Relaxed structures: AgAlS2

The amount of Ge in AgAlS2 was varied, by putting it in place of one Al atom in cells of 72, 36 and 16 atoms. In each cell the atoms and the lattice relaxed.

AgAlS2 (P3m1), relaxed in SCAN (GPAW):
{"group": "P3m1", "cell": {"a": 3.51, "c": 6.844}, "sites": [["Ag", "1b", "1/3", "2/3", 0.0029], ["Al", "1a", 0, 0, 0.5364], ["S", "1b", "1/3", "2/3", 0.3554], ["S", "1c", "2/3", "1/3", 0.7403]]}

AgAlS2 (P3m1), relaxed in MS-B86bl (VASP):
{"group": "P3m1", "cell": {"a": 3.534, "c": 6.866}, "sites": [["Ag", "1b", "1/3", "2/3", 0.0024], ["Al", "1a", 0, 0, 0.5367], ["S", "1b", "1/3", "2/3", 0.3558], ["S", "1c", "2/3", "1/3", 0.7401]]}

Ge substituting for Al in AgAlS2 (P3m1), 5.56% Ge, relaxed in r2SCAN (our DFT code):
{"group": "R3m", "cell": {"a": 10.58, "c": 41.077}, "sites": [["Ag", "9b", 0.2132, 0.1066, 0.2778], ["Ag", "9b", 0.2173, 0.1087, 0.6116], ["Ag", "9b", 0.2208, 0.1104, 0.9447], ["Ag", "9b", 0.2211, 0.1106, 0.4446], ["Ag", "9b", 0.2214, 0.4428, 0.4448], ["Ag", "9b", 0.2215, 0.1107, 0.1111], ["Al", "3a", 0, 0, 0.0337], ["Al", "3a", 0, 0, 0.367], ["Al", "3a", 0, 0, 0.5335], ["Al", "3a", 0, 0, 0.7009], ["Al", "3a", 0, 0, 0.8675], ["Al", "18c", 0, 0.3334, 0.0338], ["Al", "18c", 0.0007, 0.3351, 0.2009], ["Ge", "3a", 0, 0, 0.1999], ["S", "9b", 0.101, 0.5505, 0.9023], ["S", "9b", 0.1109, 0.5554, 0.5681], ["S", "9b", 0.1109, 0.5554, 0.4013], ["S", "9b", 0.1111, 0.2221, 0.5677], ["S", "9b", 0.1111, 0.2222, 0.0678], ["S", "9b", 0.1111, 0.5556, 0.0677], ["S", "9b", 0.219, 0.4381, 0.8366], ["S", "9b", 0.2217, 0.1109, 0.6706], ["S", "9b", 0.222, 0.111, 0.3369], ["S", "9b", 0.2221, 0.111, 0.8372], ["S", "9b", 0.2221, 0.4442, 0.6704], ["S", "9b", 0.2221, 0.4443, 0.1703]]}

Ge substituting for Al in AgAlS2 (P3m1), 5.56% Ge, relaxed in PBEsol (our DFT code):
{"group": "R3m", "cell": {"a": 10.511, "c": 40.505}, "sites": [["Ag", "9b", 0.2174, 0.1087, 0.2779], ["Ag", "9b", 0.2186, 0.1093, 0.944], ["Ag", "9b", 0.2217, 0.1109, 0.6109], ["Ag", "9b", 0.2218, 0.4435, 0.111], ["Ag", "9b", 0.2218, 0.1109, 0.1108], ["Ag", "9b", 0.2218, 0.1109, 0.7774], ["Al", "3a", 0, 0, 0.0337], ["Al", "3a", 0, 0, 0.2002], ["Al", "3a", 0, 0, 0.3677], ["Al", "3a", 0, 0, 0.5341], ["Al", "3a", 0, 0, 0.7004], ["Al", "18c", 0, 0.3335, 0.3672], ["Al", "18c", 0.0006, 0.3327, 0.2009], ["Ge", "3a", 0, 0, 0.867], ["S", "9b", 0.1013, 0.5507, 0.5699], ["S", "9b", 0.1105, 0.5553, 0.0688], ["S", "9b", 0.1109, 0.5554, 0.9019], ["S", "9b", 0.1109, 0.5555, 0.2355], ["S", "9b", 0.1109, 0.2219, 0.7353], ["S", "9b", 0.1111, 0.2221, 0.0685], ["S", "9b", 0.2192, 0.4384, 0.5028], ["S", "9b", 0.2218, 0.1109, 0.3368], ["S", "9b", 0.222, 0.111, 0.0031], ["S", "9b", 0.222, 0.444, 0.8365], ["S", "9b", 0.2221, 0.4442, 0.17], ["S", "9b", 0.2221, 0.4442, 0.3366]]}

Ge substituting for Al in AgAlS2 (P3m1), 5.56% Ge, relaxed in HSE06 (our DFT code):
{"group": "R3m", "cell": {"a": 10.58, "c": 41.129}, "sites": [["Ag", "9b", 0.1065, 0.213, 0.7222], ["Ag", "9b", 0.1092, 0.2183, 0.3883], ["Ag", "9b", 0.1095, 0.5548, 0.8886], ["Ag", "9b", 0.1103, 0.2206, 0.0554], ["Ag", "9b", 0.1105, 0.2211, 0.5553], ["Ag", "9b", 0.1108, 0.2216, 0.889], ["Al", "3a", 0, 0, 0.1325], ["Al", "3a", 0, 0, 0.2991], ["Al", "3a", 0, 0, 0.4664], ["Al", "3a", 0, 0, 0.6329], ["Al", "3a", 0, 0, 0.9662], ["Al", "18c", 0, 0.3332, 0.2995], ["Al", "18c", 0.0019, 0.334, 0.1324], ["Ge", "3a", 0, 0, 0.8002], ["S", "9b", 0.1048, 0.5524, 0.4966], ["S", "9b", 0.1108, 0.2215, 0.3292], ["S", "9b", 0.111, 0.2219, 0.1627], ["S", "9b", 0.111, 0.5555, 0.1628], ["S", "9b", 0.111, 0.5555, 0.6628], ["S", "9b", 0.1111, 0.2222, 0.6628], ["S", "9b", 0.2173, 0.4346, 0.4313], ["S", "9b", 0.222, 0.111, 0.4324], ["S", "9b", 0.2221, 0.4443, 0.7655], ["S", "9b", 0.2221, 0.4443, 0.5991], ["S", "9b", 0.2222, 0.1111, 0.5991], ["S", "9b", 0.2222, 0.4444, 0.9322]]}

Ge substituting for Al in AgAlS2 (P3m1), 11.1% Ge, relaxed in r2SCAN (our DFT code):
{"group": "R3m", "cell": {"a": 10.603, "c": 20.531}, "sites": [["Ag", "9b", 0.1003, 0.2005, 0.5553], ["Ag", "9b", 0.1089, 0.2177, 0.8893], ["Ag", "9b", 0.1099, 0.2199, 0.2213], ["Al", "3a", 0, 0, 0.042], ["Al", "3a", 0, 0, 0.3769], ["Al", "18c", 0.0022, 0.3338, 0.0428], ["Ge", "3a", 0, 0, 0.713], ["S", "9b", 0.1037, 0.5519, 0.4383], ["S", "9b", 0.1107, 0.2214, 0.1032], ["S", "9b", 0.1111, 0.2222, 0.4371], ["S", "9b", 0.2171, 0.4342, 0.3072], ["S", "9b", 0.2219, 0.4438, 0.6415], ["S", "9b", 0.2222, 0.4443, 0.9755]]}

Ge substituting for Al in AgAlS2 (P3m1), 11.1% Ge, relaxed in PBEsol (our DFT code):
{"group": "R3m", "cell": {"a": 10.539, "c": 20.225}, "sites": [["Ag", "9b", 0.0991, 0.1983, 0.5561], ["Ag", "9b", 0.1061, 0.2121, 0.2222], ["Ag", "9b", 0.1092, 0.2183, 0.8902], ["Al", "3a", 0, 0, 0.0412], ["Al", "3a", 0, 0, 0.3774], ["Al", "18c", 0.0015, 0.3334, 0.0429], ["Ge", "3a", 0, 0, 0.7119], ["S", "9b", 0.1041, 0.5521, 0.4391], ["S", "9b", 0.1105, 0.221, 0.104], ["S", "9b", 0.1108, 0.5554, 0.1048], ["S", "9b", 0.2168, 0.4336, 0.3055], ["S", "9b", 0.2215, 0.443, 0.6396], ["S", "9b", 0.2221, 0.4442, 0.9742]]}

Ge substituting for Al in AgAlS2 (P3m1), 11.1% Ge, relaxed in MS-B86bl (VASP):
{"group": "R3m", "cell": {"a": 10.66, "c": 20.599}, "sites": [["Ag", "9b", 0.0962, 0.1923, 0.5542], ["Ag", "9b", 0.0982, 0.5491, 0.8882], ["Ag", "9b", 0.0995, 0.199, 0.8883], ["Al", "3a", 0, 0, 0.0437], ["Al", "3a", 0, 0, 0.3743], ["Al", "18c", 0.004, 0.3342, 0.043], ["Ge", "3a", 0, 0, 0.7126], ["S", "9b", 0.1031, 0.5516, 0.4381], ["S", "9b", 0.1106, 0.2211, 0.4366], ["S", "9b", 0.1109, 0.2217, 0.1043], ["S", "9b", 0.2173, 0.4346, 0.3078], ["S", "9b", 0.2216, 0.1108, 0.9764], ["S", "9b", 0.2217, 0.4433, 0.9749]]}

Ge substituting for Al in AgAlS2 (P3m1), 25% Ge, relaxed in r2SCAN (our DFT code):
{"group": "P3m1", "cell": {"a": 7.102, "c": 6.837}, "sites": [["Ag", "1c", "2/3", "1/3", 0.0044], ["Ag", "3d", 0.1506, 0.3011, 0.9983], ["Al", "3d", 0.0016, 0.5008, 0.5402], ["Ge", "1a", 0, 0, 0.5296], ["S", "1b", "1/3", "2/3", 0.7424], ["S", "1c", "2/3", "1/3", 0.3598], ["S", "3d", 0.1722, 0.3444, 0.3512], ["S", "3d", 0.3441, 0.1721, 0.745]]}

Ge substituting for Al in AgAlS2 (P3m1), 25% Ge, relaxed in PBEsol (our DFT code):
{"group": "P3m1", "cell": {"a": 7.057, "c": 6.737}, "sites": [["Ag", "1a", 0, 0, 0.9973], ["Ag", "3d", 0.0368, 0.5184, 0.0039], ["Al", "3d", 0.3358, 0.1679, 0.4595], ["Ge", "1b", "1/3", "2/3", 0.4703], ["S", "1a", 0, 0, 0.6421], ["S", "1c", "2/3", "1/3", 0.2514], ["S", "3d", 0.1613, 0.3227, 0.2512], ["S", "3d", 0.5058, 0.0116, 0.6517]]}

Ge substituting for Al in AgAlS2 (P3m1), 25% Ge, relaxed in LDA (VASP):
{"group": "P3m1", "cell": {"a": 7.011, "c": 6.668}, "sites": [["Ag", "1a", 0, 0, 0.9977], ["Ag", "3d", 0.5198, 0.0397, 0.0048], ["Al", "3d", 0.1681, 0.3361, 0.4591], ["Ge", "1c", "2/3", "1/3", 0.4715], ["S", "1a", 0, 0, 0.6427], ["S", "1b", "1/3", "2/3", 0.2481], ["S", "3d", 0.0128, 0.5064, 0.6531], ["S", "3d", 0.3222, 0.1611, 0.2496]]}

Ge substituting for Al in AgAlS2 (P3m1), 25% Ge, relaxed in SCAN (GPAW):
{"group": "P3m1", "cell": {"a": 7.092, "c": 6.826}, "sites": [["Ag", "1a", 0, 0, 0.9945], ["Ag", "3d", 0.5179, 0.0357, 0.0009], ["Al", "3d", 0.1677, 0.3353, 0.4599], ["Ge", "1c", "2/3", "1/3", 0.4713], ["S", "1a", 0, 0, 0.6403], ["S", "1b", "1/3", "2/3", 0.2577], ["S", "3d", 0.0115, 0.5058, 0.6496], ["S", "3d", 0.322, 0.161, 0.255]]}

Ge substituting for Al in AgAlS2 (P3m1), 25% Ge, relaxed in MS-B86bl (VASP):
{"group": "P3m1", "cell": {"a": 7.141, "c": 6.851}, "sites": [["Ag", "1c", "2/3", "1/3", 0.0054], ["Ag", "3d", 0.1435, 0.2871, 0.9996], ["Al", "3d", 0.0032, 0.5016, 0.5403], ["Ge", "1a", 0, 0, 0.5285], ["S", "1b", "1/3", "2/3", 0.7395], ["S", "1c", "2/3", "1/3", 0.3614], ["S", "3d", 0.1723, 0.3446, 0.3502], ["S", "3d", 0.3448, 0.1724, 0.7449]]}
